Relaxed structures from a DFT study of C on Ti's site in PbTiO3 (P4mm)

They can include metastable forms and reference structures, such as a clean host or a free molecule. Learned potentials proposed many of the starting structures, and made any amorphous part.

A periodic cell (CO69Pb23Ti22, charge +1, atomic moments summing to 0.9 μB), relaxed in r2SCAN:
115
Lattice="-11.5269 3.8423 0 0 -11.5269 4.4826 -3.8423 7.6846 8.9651" pbc="T T T"
O -1.899 -0.012 1.631
O -11.545 1.932 1.634
O -3.857 -1.889 1.691
O -9.618 0.009 1.701
O -5.822 0.025 1.681
O -3.845 1.875 1.735
O -7.756 2.026 1.725
O -9.787 3.995 1.831
Ti -9.621 -1.943 2.112
Ti -1.944 -1.922 2.136
Ti -9.655 1.85 2.141
Ti -2.002 1.878 2.146
Ti -5.785 -1.922 2.153
Ti -5.812 1.931 2.159
C -10.315 5.053 2.401
O -9.89 5.501 3.501
O -9.572 -5.746 3.821
O -5.725 -5.835 3.876
O -1.909 -5.77 3.913
O -9.667 -1.916 3.864
O -5.754 -1.896 3.906
O -1.935 -1.916 3.895
O -9.678 1.89 3.889
O -5.797 1.92 3.916
O -1.947 1.865 3.898
Pb -7.726 3.834 4.546
Pb -3.827 -7.69 4.584
Pb -7.667 -7.529 4.65
Pb -3.868 -3.847 4.625
Pb -11.547 -0.023 4.626
Pb -7.691 -0.045 4.617
Pb -3.876 -0.014 4.628
Pb -3.849 3.839 4.612
Pb -11.355 -3.855 4.66
Pb -11.652 3.742 4.71
Pb -7.797 -3.975 4.774
O -3.795 -5.832 6.134
O -5.788 3.833 6.149
O -7.745 5.741 6.115
O -1.817 -7.771 6.188
O -5.687 -7.728 6.17
O -7.483 -5.801 6.161
O -1.973 -3.851 6.213
O -9.619 -3.661 6.153
O -11.544 -1.86 6.199
O -7.665 -1.872 6.245
O -3.846 -1.893 6.197
O -9.61 0.026 6.155
O -5.761 0.009 6.179
O -11.561 1.895 6.242
O -7.703 1.931 6.159
O -3.851 1.931 6.195
O -9.643 3.84 6.171
O -11.543 5.751 6.182
O -13.45 7.677 6.183
O -11.369 -5.958 6.287
O -5.682 -3.841 6.259
O -13.472 3.831 6.252
Ti -5.8 5.748 6.546
Ti -1.908 -5.799 6.624
Ti -9.606 1.919 6.639
Ti -5.789 1.921 6.617
Ti -5.722 -5.782 6.684
Ti -1.96 -1.956 6.697
Ti -9.604 -1.895 6.689
Ti -5.771 -1.929 6.661
Ti -9.639 5.75 6.663
Ti -13.467 5.773 6.66
O -5.781 5.786 8.319
O -13.456 -1.972 8.384
O -5.774 -1.916 8.424
O -9.581 1.919 8.4
O -5.789 1.935 8.379
O -13.462 5.796 8.419
O -9.624 5.79 8.419
O -13.485 9.633 8.407
O -5.74 -5.813 8.472
O -9.618 -1.913 8.473
O -13.487 1.888 8.457
Pb -3.944 7.588 8.912
Pb -11.545 -3.866 9.044
Pb -7.7 -3.834 9.043
Pb -3.891 3.818 9.049
Pb -3.856 -3.87 9.07
Pb -11.522 -0.032 9.073
Pb -7.688 -0.014 9.081
Pb -3.87 -0.008 9.072
Pb -11.524 3.841 9.093
Pb -7.69 3.825 9.086
Pb -11.531 7.718 9.069
Pb -7.723 7.678 9.061
O -9.628 -3.891 10.595
O -5.791 -3.856 10.61
O -7.688 -1.955 10.635
O -3.862 -1.945 10.647
O -13.453 -0.027 10.638
O -9.603 -0.015 10.645
O -11.517 1.914 10.622
O -7.68 1.925 10.65
O -3.861 1.93 10.628
O -13.469 3.84 10.613
O -5.777 3.85 10.647
O -3.851 -5.772 10.67
O -11.539 -1.944 10.656
O -5.778 -0.009 10.676
O -9.605 3.846 10.659
O -11.544 5.768 10.651
Ti -13.446 1.906 11.037
Ti -13.447 -1.925 11.125
Ti -9.616 -1.937 11.069
Ti -5.764 -1.933 11.104
Ti -9.6 1.906 11.087
Ti -5.765 1.91 11.123
O -9.604 -1.96 12.83
O -5.744 -1.999 12.868

A periodic cell (CO69Pb23Ti22, charge +2), relaxed in r2SCAN:
115
Lattice="-11.5269 3.8423 0 0 -11.5269 4.4826 -3.8423 7.6846 8.9651" pbc="T T T"
Pb -11.386 3.823 0.189
O -3.812 -1.861 1.714
O -9.618 -0.048 1.688
O -5.738 0.005 1.735
O -11.559 1.822 1.738
O -1.786 0.077 1.79
O -7.68 1.858 1.807
O -3.814 1.916 1.821
O -9.657 3.67 1.761
Ti -1.972 1.99 2.128
Ti -9.585 -1.93 2.165
Ti -5.748 -1.911 2.183
Ti -1.912 -1.891 2.175
Ti -9.623 1.896 2.239
Ti -5.798 1.913 2.227
O -9.576 -5.79 3.8
O -1.951 -5.774 3.876
O -5.703 -5.736 3.878
O -9.607 -1.963 3.93
O -5.727 -1.91 3.95
O -1.918 -1.92 3.937
O -1.72 2.232 3.87
O -9.629 1.87 4.028
O -5.823 1.917 3.995
Pb -11.614 -3.777 4.235
Pb -11.559 0.059 4.54
Pb -11.554 3.886 4.538
Pb -3.931 -7.669 4.583
Pb -7.655 -4.02 4.648
Pb -3.829 -3.864 4.627
Pb -3.896 -0.053 4.625
Pb -7.709 -0.03 4.598
Pb -7.676 3.822 4.571
Pb -3.876 3.844 4.589
Pb -7.833 -7.55 4.821
O -1.87 -7.712 5.978
O -11.519 -1.97 5.96
O -11.537 1.936 6.149
O -7.722 1.948 6.147
O -7.75 5.826 6.147
O -11.537 5.873 6.1
O -3.758 -5.817 6.227
O -7.495 -5.722 6.21
O -11.387 -5.556 6.161
O -9.809 -3.993 6.173
O -5.643 -3.84 6.212
O -3.827 -1.866 6.189
O -5.822 -0.023 6.179
O -3.859 1.932 6.196
O -5.821 3.848 6.168
O -13.4 3.877 6.15
O -9.666 3.92 6.154
O -13.449 7.71 6.186
O -5.709 -7.72 6.282
O -1.882 -3.873 6.251
O -7.761 -2.063 6.258
O -9.63 -0.025 6.277
Ti -1.845 -5.848 6.539
Ti -5.791 -1.96 6.627
Ti -9.683 -1.883 6.568
Ti -1.914 -1.932 6.63
Ti -5.807 1.919 6.611
Ti -9.637 1.962 6.588
Ti -13.493 5.738 6.642
Ti -5.781 5.784 6.584
Ti -5.726 -5.779 6.719
Ti -9.595 5.783 6.684
C -10.466 -4.912 6.798
O -10.269 -5.125 8.055
O -13.092 -2.298 8.311
O -9.947 -2.14 8.311
O -9.622 1.962 8.343
O -5.784 5.8 8.339
O -5.763 -1.97 8.386
O -13.435 1.946 8.386
O -5.836 1.895 8.373
O -13.447 5.741 8.388
O -9.586 5.812 8.43
O -13.539 9.618 8.421
O -5.753 -5.758 8.499
Pb -7.716 -3.831 8.999
Pb -11.511 0.015 9.041
Pb -3.903 -3.802 9.053
Pb -7.663 0.04 9.064
Pb -3.851 0.01 9.061
Pb -3.843 3.849 9.103
Pb -11.515 3.862 9.079
Pb -7.67 3.87 9.073
Pb -11.523 7.716 9.139
Pb -7.656 7.696 9.11
Pb -11.623 -3.737 9.361
O -3.845 -5.77 10.649
O -9.698 -3.829 10.57
O -5.771 -3.836 10.591
O -7.717 -1.972 10.62
O -3.858 -1.928 10.611
O -13.437 -0.02 10.6
O -9.625 -0.02 10.634
O -5.8 -0.016 10.632
O -11.504 1.936 10.611
O -7.702 1.885 10.593
O -13.458 3.847 10.63
O -11.552 -1.943 10.682
O -3.867 1.892 10.686
O -5.817 3.844 10.666
O -9.566 3.86 10.672
O -11.507 5.767 10.694
Ti -13.432 1.917 11.025
Ti -9.58 -1.885 11.141
Ti -5.779 -1.939 11.087
Ti -9.601 1.942 11.086
Ti -5.786 1.944 11.076
Ti -13.512 -1.865 11.157
O -5.753 -1.932 12.846
O -9.543 -1.945 12.888

A periodic cell (CO36Pb12Ti11, charge +2), relaxed in r2SCAN:
60
Lattice="7.6846 -3.8423 4.4826 3.8423 7.6846 -4.4826 -3.8423 7.6846 4.4826" pbc="T T T"
O 3.903 5.8 -3.007
Ti 5.738 5.694 -2.416
O 5.529 9.002 -0.895
O 1.896 1.936 -0.707
O 5.547 5.844 -0.663
O 2.384 6.091 -0.71
O 2.302 9.202 -0.6
Pb -0.029 11.53 0.039
Pb 3.874 11.483 0.022
Pb 7.645 3.842 0.079
Pb 0.012 7.645 0.1
Pb 0.188 3.718 0.216
Pb 3.708 3.881 0.157
Pb 7.819 7.588 0.211
Pb 3.826 7.668 0.285
O -0.151 1.883 1.454
O 9.566 3.813 1.493
O 3.853 5.875 1.645
O 5.741 7.668 1.637
O 3.88 9.532 1.59
O 0.029 9.575 1.614
O 1.948 11.498 1.636
O 1.956 0.068 1.73
O 5.672 0.058 1.69
O 1.948 4.064 1.661
O 7.637 5.664 1.738
O 1.963 7.696 1.664
O 7.692 1.944 1.824
O 5.569 3.763 1.778
O -0.004 5.86 1.754
Ti 9.727 1.994 2.014
Ti 9.704 5.677 2.117
Ti 1.892 9.602 2.131
O 3.421 1.687 2.198
Ti 5.761 5.713 2.176
Ti 1.882 5.791 2.234
Ti 5.788 9.607 2.183
Ti 5.868 1.882 2.26
C 2.346 1.06 2.498
O 5.667 -1.97 3.802
O -1.862 5.844 3.911
O 5.723 5.769 3.93
O 1.9 9.577 3.883
O 5.725 9.578 3.937
O 5.797 1.879 4.007
O 1.872 5.834 4.026
Pb 7.697 -3.683 4.399
Pb 0.005 7.669 4.473
Pb 3.848 3.821 4.562
Pb 3.812 7.7 4.599
O 1.881 3.8 6.133
O 5.704 3.85 6.11
O -0.051 5.766 6.108
O 3.811 5.79 6.132
O 5.828 7.74 6.139
O 3.818 1.899 6.193
O 5.733 -0.037 6.352
Ti 1.868 5.768 6.531
Ti 5.751 5.778 6.515
Ti 5.779 1.917 6.633

A periodic cell (CO69Pb23Ti22, charge +2), relaxed in r2SCAN:
115
Lattice="-11.5269 3.8423 0 0 -11.5269 4.4826 -3.8423 7.6846 8.9651" pbc="T T T"
Pb -11.411 3.917 0.321
O -9.599 -0.074 1.435
O -5.764 -0.027 1.481
O -7.697 1.783 1.475
O -3.891 -1.953 1.734
O -3.934 1.933 1.691
O -9.577 3.576 1.734
O -1.996 -0.047 1.768
O -11.542 1.789 1.806
Ti -5.834 -1.875 2.02
Ti -5.865 1.844 2.009
Ti -9.566 -1.881 2.063
Ti -9.567 1.781 2.088
Ti -1.935 -1.961 2.178
Ti -1.979 1.901 2.187
O -9.667 -5.784 3.842
O -9.279 -1.619 3.827
O -6.121 -1.637 3.791
O -6.1 1.581 3.775
O -1.94 -1.984 3.941
O -9.26 1.502 3.875
O -1.963 -5.758 3.952
O -5.854 -5.737 3.959
O -1.943 1.887 3.972
Pb -7.621 -3.742 4.407
Pb -11.518 -0.034 4.547
Pb -3.874 -0.009 4.5
Pb -11.562 3.885 4.502
Pb -7.673 3.852 4.465
Pb -7.871 -7.685 4.624
Pb -3.893 -7.733 4.585
Pb -3.796 -3.887 4.56
Pb -3.818 3.875 4.552
Pb -11.559 -4.057 4.675
Pb -7.685 0.009 4.712
O -13.419 3.815 6.036
O -9.565 3.852 6.027
O -1.913 -3.87 6.128
O -5.832 -3.812 6.079
O -7.706 -1.88 6.101
O -3.867 -1.91 6.118
O -5.84 -0.014 6.088
O -11.498 1.91 6.071
O -7.689 1.862 6.103
O -3.88 1.861 6.095
O -5.797 3.813 6.092
O -11.479 5.739 6.066
O -7.677 5.76 6.109
O -13.472 7.668 6.095
O -5.927 -7.657 6.235
O -2.012 -7.668 6.189
O -11.734 -5.748 6.164
O -3.881 -5.726 6.184
O -11.462 -2.001 6.199
O -9.577 -0.006 6.205
O -7.871 -5.567 6.289
O -9.43 -3.97 6.306
Ti -1.918 -1.927 6.526
Ti -13.456 5.74 6.486
Ti -5.731 -5.754 6.585
Ti -1.906 -5.795 6.603
Ti -5.745 -1.939 6.603
Ti -5.756 1.945 6.594
Ti -9.619 1.976 6.574
Ti -9.562 5.765 6.619
Ti -5.768 5.761 6.61
Ti -9.601 -1.858 6.67
C -8.922 -5.045 6.878
O -9.37 -5.491 7.966
O -13.47 5.69 8.238
O -5.759 -5.713 8.33
O -13.445 1.947 8.284
O -5.768 1.925 8.348
O -9.619 1.988 8.324
O -13.465 9.58 8.312
O -13.477 -1.943 8.359
O -9.575 -1.899 8.408
O -5.753 -1.921 8.354
O -9.565 5.687 8.369
O -5.798 5.693 8.36
Pb -11.567 7.654 8.844
Pb -11.499 -3.842 9.023
Pb -11.556 3.807 9.005
Pb -3.907 3.85 9.035
Pb -3.837 -3.825 9.052
Pb -11.537 0.028 9.07
Pb -3.839 0.04 9.064
Pb -7.694 0.061 9.103
Pb -7.704 3.83 9.111
Pb -7.626 7.654 9.053
Pb -7.584 -3.739 9.163
O -11.545 5.771 10.45
O -3.868 -5.8 10.587
O -11.537 -1.935 10.625
O -3.853 -1.89 10.616
O -13.469 -0.001 10.596
O -5.765 0.025 10.642
O -11.543 1.915 10.63
O -9.59 -3.851 10.663
O -5.749 -3.826 10.709
O -7.676 -1.881 10.685
O -9.632 0.018 10.65
O -7.72 1.91 10.709
O -3.834 1.938 10.719
O -5.813 3.808 10.671
O -13.432 3.872 10.656
O -9.667 3.85 10.728
Ti -13.466 -1.921 11.044
Ti -9.624 -1.893 11.104
Ti -5.75 -1.881 11.123
Ti -13.472 1.932 11.067
Ti -9.644 1.932 11.159
Ti -5.765 1.917 11.155
O -9.622 -1.874 12.857
O -5.775 -1.811 12.879

A periodic cell (CO36Pb12Ti11, charge -2), relaxed in r2SCAN:
60
Lattice="7.6846 -3.8423 4.4826 3.8423 7.6846 -4.4826 -3.8423 7.6846 4.4826" pbc="T T T"
O 3.887 5.909 -2.875
Ti 5.819 5.713 -2.511
O 1.841 2.079 -0.752
O 5.844 5.932 -0.751
O 1.982 5.774 -0.673
O 1.95 9.543 -0.474
Pb 7.571 7.761 -0.019
Pb -0.057 0.178 0.082
Pb 3.655 3.803 0.071
Pb 7.705 3.873 0.053
Pb 0 7.643 0.119
Pb 3.961 7.734 0.056
O 5.76 9.547 0.074
Pb -0.001 11.56 0.055
Pb 0.07 3.707 0.263
O 5.737 0.017 1.549
O 2.131 0.18 1.571
O 3.71 1.731 1.605
O 9.517 3.848 1.638
O 1.928 3.982 1.614
O 3.861 5.813 1.636
O -0.022 9.609 1.597
O -0.224 1.894 1.654
O 7.657 1.929 1.696
O 5.583 3.767 1.691
O 1.881 7.706 1.688
O 1.851 11.55 1.707
O 7.593 5.617 1.825
O -0.018 5.823 1.764
O 3.781 9.638 1.787
O 5.716 7.636 1.952
Ti 5.807 1.895 2.09
Ti 9.644 1.975 2.05
Ti 1.976 5.752 2.099
Ti 1.902 9.616 2.106
Ti 5.784 9.577 2.118
C 3.025 0.825 2.247
Ti 5.743 5.709 2.227
Ti 9.543 5.789 2.227
Ti -1.926 5.746 2.275
O 5.672 -1.901 3.828
O 5.641 1.857 3.839
O 1.94 5.759 3.893
O 1.838 9.579 3.879
O 5.704 5.675 3.993
O -1.888 5.855 4.044
O 5.691 9.717 3.954
Pb 0.173 7.515 4.205
Pb 0.265 3.567 4.413
Pb 3.893 7.727 4.512
Pb 3.789 3.707 4.598
O 0.012 5.785 6.029
O 5.798 7.748 6.034
O 3.813 5.806 6.094
O 5.749 3.84 6.173
O 1.906 3.896 6.217
O 3.873 1.997 6.392
O 5.736 0.028 6.452
Ti 1.889 5.785 6.544
Ti 5.717 5.775 6.474

A periodic cell (CO36Pb12Ti11, charge +2), relaxed in HSE06:
60
Lattice="7.6846 -3.8423 4.4826 3.8423 7.6846 -4.4826 -3.8423 7.6846 4.4826" pbc="T T T"
O 3.897 5.775 -3.008
Ti 5.647 5.506 -2.311
O 2.409 2.401 -0.723
O 2.106 5.638 -0.742
O 1.957 9.571 -0.686
O 5.179 5.131 -0.613
Pb 7.648 3.811 0.122
Pb 0.236 3.872 0.142
Pb -0.024 7.695 0.104
Pb 3.782 7.571 0.2
Pb 3.816 3.824 0.553
O 0.051 9.613 1.509
O 1.917 11.5 1.532
O 4.071 2.029 1.618
O 9.676 3.842 1.595
O 2.001 4.087 1.599
O 7.721 1.936 1.687
O 0.028 5.782 1.705
O 7.697 5.763 1.696
O 1.948 7.69 1.698
O 5.786 7.69 1.697
O 3.859 9.614 1.66
O 5.738 0.015 1.759
O 0.194 1.795 1.768
O 5.798 3.886 1.76
O 3.88 5.768 1.791
O 1.703 0.175 1.948
Ti 9.679 1.913 2.032
Ti 9.566 5.75 2.09
Ti 1.932 9.603 2.09
Ti 5.74 9.62 2.14
Ti 5.87 1.908 2.238
Ti 5.805 5.81 2.216
Ti 1.865 5.858 2.269
C 1.199 1.273 2.427
O 1.602 1.772 3.499
O -1.928 5.767 3.803
O 1.841 9.704 3.791
O 5.803 -1.968 3.884
O 5.817 5.786 3.937
O 5.811 9.695 3.859
O 5.805 1.904 3.976
O 1.835 5.819 4.008
Pb 7.716 7.682 4.393
Pb 7.627 11.461 4.442
Pb 0.049 3.84 4.506
Pb 3.955 0.088 4.589
Pb 3.795 7.644 4.643
Pb 3.883 3.93 4.672
Pb -0.056 7.869 4.773
O 5.809 7.72 5.968
O 5.823 -0.038 6.138
O 3.831 1.931 6.1
O 1.898 3.86 6.132
O 5.799 3.901 6.192
O 3.875 5.815 6.218
O -0.16 5.825 6.398
Ti 5.798 1.954 6.575
Ti 5.907 5.901 6.554
Ti 1.881 5.771 6.656

A periodic cell (CO36Pb12Ti11, charge +1, net moment 1 μB), relaxed in HSE06:
60
Lattice="7.6846 -3.8423 4.4826 3.8423 7.6846 -4.4826 -3.8423 7.6846 4.4826" pbc="T T T"
O 3.879 5.79 -2.898
Ti 5.738 5.672 -2.302
O 2.103 2.104 -0.698
O 1.985 5.721 -0.684
O 1.932 9.596 -0.651
O 5.674 5.66 -0.592
Pb 0.021 11.532 0.042
Pb 7.646 3.844 0.107
Pb -0.002 7.696 0.119
Pb 3.856 11.544 0.069
Pb 0.165 3.881 0.158
Pb 3.773 7.557 0.209
Pb 3.713 3.712 0.547
O 7.735 1.945 1.648
O 9.65 3.863 1.616
O 0.038 9.62 1.597
O 5.832 0.005 1.718
O 4.065 1.921 1.7
O 5.811 3.877 1.748
O 1.904 4.064 1.687
O 0 5.825 1.715
O 7.709 5.789 1.68
O 1.925 7.708 1.716
O 5.782 7.699 1.663
O 3.857 9.614 1.667
O 1.943 11.544 1.656
O 1.734 0.171 1.849
O 0.172 1.749 1.772
O 3.858 5.779 1.804
Ti 9.66 1.929 2.08
Ti 9.557 5.753 2.124
Ti 1.93 9.629 2.126
Ti 5.751 9.607 2.132
Ti 5.875 1.906 2.223
Ti 5.783 5.79 2.169
Ti 1.869 5.847 2.269
C 1.206 1.236 2.397
O 1.611 1.691 3.476
O 5.813 -1.968 3.823
O -1.96 5.795 3.797
O 1.896 9.652 3.84
O 5.82 5.794 3.889
O 5.83 9.67 3.851
O 5.869 1.892 3.961
O 1.85 5.832 4.007
Pb 7.623 11.466 4.44
Pb 3.89 0.026 4.564
Pb 3.875 3.884 4.603
Pb 3.836 7.682 4.616
Pb 0.013 7.837 4.699
O 5.849 -0.045 6.147
O 3.826 1.912 6.067
O 1.908 3.833 6.091
O 5.76 3.871 6.127
O 3.866 5.76 6.133
O 5.787 7.715 6.056
O -0.066 5.864 6.228
Ti 5.779 1.936 6.564
Ti 1.922 5.774 6.587
Ti 5.825 5.824 6.553

A periodic cell (CO36Pb12Ti11), relaxed in HSE06:
60
Lattice="7.6846 -3.8423 4.4826 3.8423 7.6846 -4.4826 -3.8423 7.6846 4.4826" pbc="T T T"
Pb 4.007 7.612 -4.281
O 3.815 5.66 -2.757
Ti 5.735 5.7 -2.199
O 1.948 1.81 -0.684
O 1.891 9.663 -0.66
O 1.893 5.716 -0.598
O 5.695 5.712 -0.453
Pb 7.712 3.807 0.135
Pb -0.037 7.683 0.081
Pb 3.82 7.68 0.07
Pb 7.65 7.673 0.063
Pb -0.026 11.514 0.118
Pb 3.849 3.662 0.22
Pb 3.757 11.658 0.225
O 7.752 1.943 1.641
O 0.006 5.733 1.636
O 5.695 7.692 1.592
O 0.005 9.575 1.647
O 3.832 9.614 1.647
O 1.893 -0.266 1.698
O 4.083 1.896 1.682
O 5.843 3.846 1.699
O 9.693 3.885 1.737
O 3.756 5.65 1.705
O 7.683 5.801 1.668
O 1.93 7.681 1.694
O 1.892 11.503 1.681
O 5.885 -0.051 1.788
O 0.142 2.121 1.787
O 1.743 3.661 1.84
Ti 5.702 5.745 2.066
Ti 9.519 5.776 2.112
Ti 1.924 9.61 2.138
Ti 5.743 9.607 2.144
Ti 5.826 1.901 2.174
Ti 9.632 1.891 2.163
Ti 1.872 5.849 2.16
C 1.197 2.607 2.398
O 1.604 2.143 3.47
O -2.016 5.725 3.734
O 5.743 5.774 3.79
O 5.892 -1.943 3.928
O 5.854 1.892 3.931
O 1.893 5.784 3.867
O 5.8 9.589 3.858
O 1.963 9.654 3.852
Pb 7.608 0.063 4.442
Pb 3.797 3.846 4.537
Pb 3.835 7.649 4.628
Pb -0.128 7.767 4.824
O 5.757 -0.015 6.036
O 3.784 1.876 6.036
O 1.93 3.811 6.143
O 5.755 3.808 6.057
O 3.848 5.683 6.109
O 5.721 7.647 6.169
O 0.026 5.684 6.352
Ti 5.735 1.903 6.501
Ti 5.769 5.719 6.575
Ti 1.959 5.732 6.686

A periodic cell (CO36Pb12Ti11, charge -2), relaxed in HSE06:
60
Lattice="7.6846 -3.8423 4.4826 3.8423 7.6846 -4.4826 -3.8423 7.6846 4.4826" pbc="T T T"
Pb 3.934 7.765 -4.224
O 3.806 5.669 -2.759
Ti 5.739 5.676 -2.276
O 1.922 1.895 -0.675
O 1.911 5.802 -0.628
O 1.874 9.604 -0.557
O 5.763 5.702 -0.533
Pb 7.67 3.82 0.117
Pb 3.812 7.587 0.114
Pb 7.769 7.62 0.102
Pb -0.011 7.655 0.109
Pb -0.02 11.536 0.098
Pb 3.789 11.607 0.092
Pb 0.107 3.731 0.275
Pb 3.759 3.726 0.293
O 1.913 -0.291 1.636
O -0.259 1.902 1.63
O 4.139 1.904 1.637
O 7.706 1.878 1.629
O 7.668 5.792 1.612
O 1.939 7.702 1.604
O 5.793 7.717 1.613
O 3.877 9.6 1.587
O 1.922 11.496 1.59
O 5.83 -0.05 1.736
O 9.522 3.802 1.722
O 1.929 4.106 1.663
O -0.026 5.835 1.735
O 3.868 5.84 1.727
O -0.004 9.594 1.658
O 5.847 3.862 1.764
Ti 9.608 1.903 2.141
Ti 5.765 5.772 2.106
Ti 1.945 9.6 2.051
Ti 5.769 9.604 2.135
Ti 5.855 1.895 2.225
Ti 9.544 5.734 2.182
Ti 1.888 5.83 2.21
C 1.925 1.904 2.475
O 1.909 1.904 3.624
O 5.721 -1.98 3.809
O -1.972 5.704 3.787
O 5.794 5.801 3.837
O 2.023 9.6 3.758
O 5.759 9.59 3.85
O 5.822 1.91 3.97
O 1.921 5.806 3.955
Pb 3.89 3.892 4.594
Pb 3.8 7.675 4.6
Pb -0.101 7.776 4.759
O 3.811 1.935 6.07
O 1.935 3.798 6.067
O 5.736 3.854 6.096
O 3.853 5.71 6.11
O 5.727 7.657 6.142
O 5.693 0.008 6.159
O 0.007 5.658 6.18
Ti 5.739 1.915 6.556
Ti 1.919 5.73 6.58
Ti 5.776 5.765 6.571

A periodic cell (CO36Pb12Ti11, charge -1, net moment 1 μB), relaxed in HSE06:
60
Lattice="7.6846 -3.8423 4.4826 3.8423 7.6846 -4.4826 -3.8423 7.6846 4.4826" pbc="T T T"
Pb 3.988 7.57 -4.366
O 3.828 5.665 -2.797
Ti 5.761 5.687 -2.25
O 1.94 1.867 -0.685
O 1.88 5.795 -0.668
O 1.874 9.62 -0.647
O 5.77 5.728 -0.509
Pb 7.661 3.823 0.107
Pb 0.124 3.926 0.113
Pb 3.803 7.602 0.14
Pb -0.01 7.686 0.105
Pb 7.705 7.662 0.057
Pb -0.005 11.502 0.116
Pb 3.825 11.616 0.149
Pb 3.728 3.698 0.318
O 1.898 -0.271 1.637
O 7.74 1.941 1.607
O 1.888 4.079 1.645
O 1.928 7.711 1.647
O 5.783 7.705 1.604
O 1.927 11.494 1.64
O 4.104 1.903 1.704
O 9.673 3.872 1.673
O -0.019 5.838 1.68
O 7.703 5.806 1.657
O 0.003 9.592 1.661
O 3.863 9.597 1.663
O 5.877 -0.039 1.769
O 0.131 1.909 1.839
O 5.859 3.87 1.756
O 3.854 5.82 1.763
Ti 9.629 1.915 2.098
Ti 5.739 5.766 2.116
Ti 9.521 5.752 2.125
Ti 1.942 9.6 2.128
Ti 5.765 9.592 2.135
Ti 5.847 1.909 2.203
Ti 1.892 5.812 2.212
C 1.287 1.902 2.392
O 1.57 1.906 3.574
O -2.002 5.722 3.742
O 5.788 5.799 3.843
O 2.005 9.618 3.838
O 5.867 -1.969 3.878
O 5.825 9.598 3.854
O 5.873 1.892 3.955
O 1.909 5.771 3.954
Pb 3.832 3.858 4.551
Pb 3.811 7.653 4.608
Pb -0.092 7.786 4.807
O 3.825 1.874 6.032
O 5.836 -0.048 6.098
O 1.957 3.788 6.104
O 5.725 3.833 6.079
O 3.856 5.697 6.095
O 5.722 7.661 6.149
O 0.036 5.678 6.277
Ti 5.761 1.906 6.506
Ti 1.963 5.742 6.643
Ti 5.777 5.747 6.566

A periodic cell (CO36Pb12Ti11, charge +2), relaxed in DD-RSH-CAM:
60
Lattice="7.6846 -3.8423 4.4826 3.8423 7.6846 -4.4826 -3.8423 7.6846 4.4826" pbc="T T T"
O 3.893 5.763 -3.006
Ti 5.635 5.497 -2.312
O 2.108 5.627 -0.759
O 2.419 2.413 -0.731
O 1.951 9.571 -0.695
O 5.168 5.119 -0.625
Pb 7.646 3.811 0.14
Pb -0.029 7.701 0.122
Pb 0.258 3.874 0.156
Pb 3.794 7.585 0.222
Pb 3.825 3.837 0.55
O 0.051 9.613 1.513
O 1.913 11.497 1.53
O 4.098 2.05 1.591
O 9.666 3.834 1.594
O 2.023 4.112 1.578
O 7.72 1.932 1.689
O 0.034 5.783 1.714
O 7.698 5.766 1.703
O 1.954 7.695 1.701
O 5.786 7.697 1.718
O 3.863 9.614 1.663
O 5.734 0.018 1.763
O 0.174 1.774 1.758
O 5.802 3.895 1.757
O 3.894 5.77 1.785
O 1.677 0.164 1.932
Ti 9.679 1.907 2.028
Ti 9.564 5.744 2.093
Ti 1.934 9.607 2.085
Ti 5.744 9.621 2.145
Ti -1.77 9.748 2.075
Ti 5.877 1.915 2.237
Ti 5.809 5.81 2.222
Ti 1.873 5.868 2.265
C 1.175 1.255 2.411
O 1.577 1.751 3.467
O -1.934 5.752 3.791
O 1.839 9.708 3.774
O 5.788 -1.97 3.872
O 5.822 5.781 3.934
O 5.817 9.7 3.855
O 5.802 1.906 3.964
O 1.848 5.817 3.992
Pb 7.718 7.676 4.399
Pb 7.607 11.446 4.442
Pb 0.044 3.86 4.535
Pb 3.969 0.088 4.616
Pb 3.887 3.937 4.697
Pb 3.796 7.637 4.661
Pb -0.058 7.888 4.787
O 5.808 7.714 5.97
O 5.817 -0.039 6.139
O 3.834 1.935 6.109
O 1.901 3.863 6.143
O 5.804 3.901 6.194
O 3.874 5.817 6.219
O -0.169 5.809 6.382
Ti 5.805 1.949 6.575
Ti 1.872 5.776 6.656

A periodic cell (CO36Pb12Ti11, charge +1, net moment 1 μB), relaxed in DD-RSH-CAM:
60
Lattice="7.6846 -3.8423 4.4826 3.8423 7.6846 -4.4826 -3.8423 7.6846 4.4826" pbc="T T T"
O 3.874 5.78 -2.894
Ti 5.735 5.67 -2.305
O 2.109 2.113 -0.709
O 1.98 5.726 -0.701
O 1.928 9.595 -0.663
O 5.679 5.661 -0.606
Pb 7.643 3.846 0.119
Pb -0.007 7.7 0.133
Pb 7.743 7.71 0.106
Pb 0.018 11.527 0.053
Pb 3.855 11.55 0.091
Pb 0.173 3.886 0.172
Pb 3.781 7.558 0.221
Pb 3.72 3.719 0.568
O 9.641 3.86 1.613
O 0.039 9.619 1.602
O 5.831 0.004 1.721
O 4.088 1.928 1.681
O 7.731 1.94 1.651
O 1.911 4.088 1.67
O 0.001 5.829 1.722
O 7.709 5.79 1.682
O 1.928 7.707 1.716
O 5.787 7.701 1.669
O 3.863 9.617 1.665
O 1.943 11.543 1.66
O 1.709 0.16 1.836
O 0.157 1.729 1.762
O 5.817 3.882 1.755
O 3.867 5.783 1.806
Ti 9.656 1.928 2.078
Ti 9.554 5.749 2.124
Ti 1.934 9.629 2.121
Ti 5.752 9.608 2.132
Ti 5.886 1.906 2.225
Ti 5.788 5.792 2.175
Ti 1.871 5.859 2.27
C 1.185 1.218 2.382
O 1.591 1.673 3.446
O 5.803 -1.971 3.807
O -1.965 5.786 3.783
O 1.906 9.646 3.821
O 5.832 9.673 3.84
O 5.822 5.795 3.884
O 5.876 1.891 3.953
O 1.852 5.839 3.997
Pb 7.606 11.454 4.444
Pb 3.883 3.893 4.63
Pb 3.837 7.676 4.632
Pb 0.017 7.846 4.713
O 5.844 -0.047 6.145
O 3.827 1.915 6.072
O 1.913 3.833 6.096
O 5.761 3.873 6.129
O 3.867 5.761 6.136
O 5.785 7.714 6.058
O -0.07 5.858 6.22
Ti 5.781 1.934 6.565
Ti 1.92 5.775 6.586
Ti 5.829 5.827 6.558
